Relaxed structures: NaBr

One point defect at a time was put into NaBr: Na vacancy; Br vacancy; O interstitial. The perfect cell has 32 atoms. Its lattice was held, and the atoms relaxed.

A neutral Na vacancy in NaBr (Fm-3m), 32-atom cell, relaxed in PBE (Quantum ESPRESSO):
31
Lattice="0 8.5446 6.0419 0 8.5446 -6.0419 -8.5446 0 6.0419" pbc="T T T"
Na -2.113 6.43 -3.052
Br -0.007 8.536 -2.951
Na 0 4.216 0
Br -2.133 6.409 0.003
Na -4.327 8.543 0
Na 0 8.543 -0.017
Br -2.137 10.678 -0.01
Br -2.2 14.887 0.013
Na -2.108 2.106 2.972
Br -4.269 4.273 3.013
Br 0 4.272 3.019
Na -6.436 6.434 2.972
Br -4.271 8.542 3.019
Na -6.44 10.648 2.979
Br -4.276 12.811 3.018
Br -0.001 12.814 3.018
Na -2.102 6.441 3.067
Na -2.106 10.649 3.053
Br -6.345 2.198 6.042
Na -4.272 4.271 6.036
Br -6.409 6.406 6.032
Na -4.213 8.545 6.04
Br -6.407 10.68 6.036
Br -2.197 10.743 6.032
Na -4.271 12.816 6.036
Na -8.543 12.874 6.04
Br -6.344 14.89 6.032
Br -8.54 8.547 8.952
Na -6.438 6.437 9.095
Br -4.273 8.542 9.06
Na -6.435 10.652 9.098

A neutral Br vacancy in NaBr (Fm-3m), 32-atom cell, relaxed in PBE (Quantum ESPRESSO):
{"group": "Im-3m", "cell": {"a": 12.084}, "sites": [["Br", "6b", 0, 0, 0.5], ["Br", "24h", 0, 0.2489, 0.2489], ["Na", "8c", 0.25, 0.25, 0.25], ["Na", "12d", 0, 0.25, 0.5], ["Na", "12e", 0, 0, 0.2536]]}

A neutral O interstitial in NaBr (Fm-3m), 32-atom cell, relaxed in PBE (Quantum ESPRESSO):
{"group": "R3m", "cell": {"a": 17.089, "c": 10.465}, "sites": [["Br", "3a", 0, 0, 0.1815], ["Br", "9b", 0.0076, 0.5038, 0.2438], ["Br", "9b", 0.0838, 0.1677, 0.9143], ["Br", "9b", 0.1718, 0.0859, 0.5923], ["Br", "18c", 0.0867, 0.4183, 0.9159], ["Na", "3a", 0, 0, 0.7484], ["Na", "9b", 0.0008, 0.5004, 0.7526], ["Na", "9b", 0.0764, 0.1527, 0.4193], ["Na", "9b", 0.1832, 0.0916, 0.0686], ["Na", "18c", 0.0817, 0.4141, 0.4159], ["O", "3a", 0, 0, 0.3566]]}
